Relaxed structures: Sc2Ti2CBi2

The outermost plane of Sc on both faces of a (001) film of Sc2Ti2CBi2 was replaced by La, Lu or Hf. The film has 14 atoms in its cell. They relaxed, at the in-plane lattice that an earlier step gave it.

A (001) film of Sc2Ti2CBi2, about 15 Å thick (on the ordered crystal's own axes), relaxed in PBEsol (VASP):
14
Lattice="4.2295 0 0 0 4.2295 0 0 0 24.9786" pbc="T T F"
Bi 0 0 6.515
Sc 2.115 2.115 6.599
Ti 2.115 0 8.778
Ti 0 2.115 8.778
C 2.115 2.115 8.765
Bi 0 0 10.894
Sc 2.115 2.115 11.044
Sc 0 0 13.934
Bi 2.115 2.115 14.085
C 0 0 16.213
Ti 2.115 0 16.2
Ti 0 2.115 16.2
Sc 0 0 18.38
Bi 2.115 2.115 18.464

A (001) film of Sc2Ti2CBi2, about 15 Å thick (on the ordered crystal's own axes), with La for the outermost Sc, relaxed in PBEsol (VASP):
14
Lattice="4.2295 0 0 0 4.2295 0 0 0 24.9487" pbc="T T F"
La 2.115 2.115 6.094
Bi 0 0 6.751
C 2.115 2.115 8.691
Ti 2.115 0 8.771
Ti 0 2.115 8.771
Bi 0 0 10.902
Sc 2.115 2.115 11.008
Sc 0 0 13.941
Bi 2.115 2.115 14.047
Ti 2.115 0 16.178
Ti 0 2.115 16.178
C 0 0 16.258
Bi 2.115 2.115 18.198
La 0 0 18.855

A (001) film of Sc2Ti2CBi2, about 15 Å thick (on the ordered crystal's own axes), with Lu for the outermost Sc, relaxed in PBEsol (VASP):
14
Lattice="4.2295 0 0 0 4.2295 0 0 0 24.9487" pbc="T T F"
Bi 0 0 6.475
Lu 2.115 2.115 6.469
C 2.115 2.115 8.718
Ti 2.115 0 8.781
Ti 0 2.115 8.781
Bi 0 0 10.881
Sc 2.115 2.115 11.026
Sc 0 0 13.923
Bi 2.115 2.115 14.067
C 0 0 16.231
Ti 2.115 0 16.168
Ti 0 2.115 16.168
Lu 0 0 18.479
Bi 2.115 2.115 18.473

A (001) film of Sc2Ti2CBi2, about 15 Å thick (on the ordered crystal's own axes), with Hf for the outermost Sc, relaxed in PBEsol (VASP):
14
Lattice="4.2295 0 0 0 4.2295 0 0 0 24.9487" pbc="T T F"
Bi 0 0 6.362
Hf 2.115 2.115 6.633
Ti 2.115 0 8.787
Ti 0 2.115 8.787
C 2.115 2.115 8.763
Bi 0 0 10.88
Sc 2.115 2.115 11.012
Sc 0 0 13.937
Bi 2.115 2.115 14.069
C 0 0 16.185
Ti 2.115 0 16.162
Ti 0 2.115 16.162
Hf 0 0 18.316
Bi 2.115 2.115 18.586
